Computed properties of TiNi2B (Fm-3m)

TiNi2B was derived from TiNi2Al (Fm-3m) by replacing Al by B.

We optimised the atoms and lattice with plane-wave PBEsol in our DFT code, keeping the symmetry. For comparison we relaxed it with the machine-learned potential SevenNet-0 and LDA (VASP).

Computing times, on virtual CPUs of a shared Intel Xeon (Granite Rapids) server
Method | k-points | One run
PBEsol (our DFT code) | 12×12×12 | 11 s on 1 CPU
LDA (VASP) | 12×12×12 | not given
r2SCAN (our DFT code) | 12×12×12 | 10 s on 1 CPU
SevenNet-0 | n/a | under 1 s on 1 CPU
One run is the wall time to compute the 4-atom cell from scratch, at fixed geometry with those k-points, plus any analysis of its bands, orbitals and charges, which differs between methods.

A machine-learned potential finds that this structure, once disturbed, distorts and gains at least 347 meV per atom. The density of states is a broadened average over interpolated bands, and can be 20% or more from the value at the Fermi level itself. The properties listed below are for a state with no moment on Ni. The Fermi velocity is from interpolated bands, which at times puts it 10 to 20% too low.

Property | Method and value
Formation energy (eV/atom) | PBEsol gives −0.192, SevenNet-0 gives −0.170, LDA gives −0.216
Volume per atom (Å³) | PBEsol gives 10.26, SevenNet-0 gives 9.97, LDA gives 9.99
Density of states at E_F (states/eV per atom) | PBEsol gives 0.72, LDA gives 0.71
Highest phonon at Γ (cm⁻¹) | PBEsol gives 315, SevenNet-0 gives 265
Mean Fermi velocity (10⁵ m/s) | PBEsol gives 2.6, LDA gives 2.6

It has no band gap in PBEsol, and the states at the Fermi level are mainly Ni d and Ti d.

At 0 K, PBEsol finds it unstable against strain, though r2SCAN in our DFT code finds no imaginary vibration at the zone centre.

The crystal is cubic, Fm-3m (No. 225), with a = 5.476 Å. Its sites are B 4a (0, 0, 0); Ti 4b (0, 0, 1/2); Ni 8c (1/4, 1/4, 1/4).